Computed properties of KVTe2 (R3m)

This crystal was built from KTiSe2 (R3m; itself made from KTiS2 by substitution) by replacing Ti by V, then replacing Se by Te.

How was it computed?
The geometry is from PBEsol (GPAW, 500 eV cutoff) under symmetry constraints. Single-point runs followed with r2SCAN (VASP). Values from the machine-learned potential SevenNet-0 follow a separate relaxation.

Computing times, on virtual CPUs of a shared server
Method | k-points | One run
PBEsol (GPAW) | 11×11×11 | 4 min on 8 CPUs
r2SCAN (VASP) | 11×11×11 | not given
SevenNet-0 | n/a | under 1 s on 1 CPU
One run is the wall time to compute the 4-atom cell from scratch, at fixed geometry with those k-points, plus any analysis of its bands, orbitals and charges, which differs between methods.

A machine-learned potential finds that this structure, once disturbed, distorts and gains at least 7 meV per atom. The density of states is a broadened average over interpolated bands, and can be 20% or more from the value at the Fermi level itself. The Fermi velocity is from interpolated bands, which at times puts it 10 to 20% too low. The spins were started parallel, and another order may lie lower.

Where are the atoms?
The crystal is trigonal (R3m). Its primitive cell in extended XYZ format, in Å:
4
Lattice="-2.0203 -3.4993 0 4.0407 0 0 0 2.3329 8.0014" pbc="T T T"
K 0 0 4.349
V 0 0 0.321
Te 2.02 1.166 6.858
Te 0 -2.333 1.803

What does the calculation predict?
Property | Method and value
Formation energy (eV/atom) | PBEsol gives −0.549, SevenNet-0 gives −0.658
Spin moment per atom (μB) | PBEsol gives 0.50, r2SCAN gives 0.50
Volume per atom (Å³) | PBEsol gives 28.28, SevenNet-0 gives 31.05
Bulk modulus (GPa) | SevenNet-0 gives 34
Density of states at E_F (states/eV per atom) | PBEsol gives 0.98, r2SCAN gives 0.82
Mean Fermi velocity (10⁵ m/s) | PBEsol gives 1.2, r2SCAN gives 1.5

It has no band gap in PBEsol, and the states at the Fermi level are mainly V d.

What is known of its stability?
At 0 K, SevenNet-0 finds no imaginary vibration in a supercell of 16 atoms.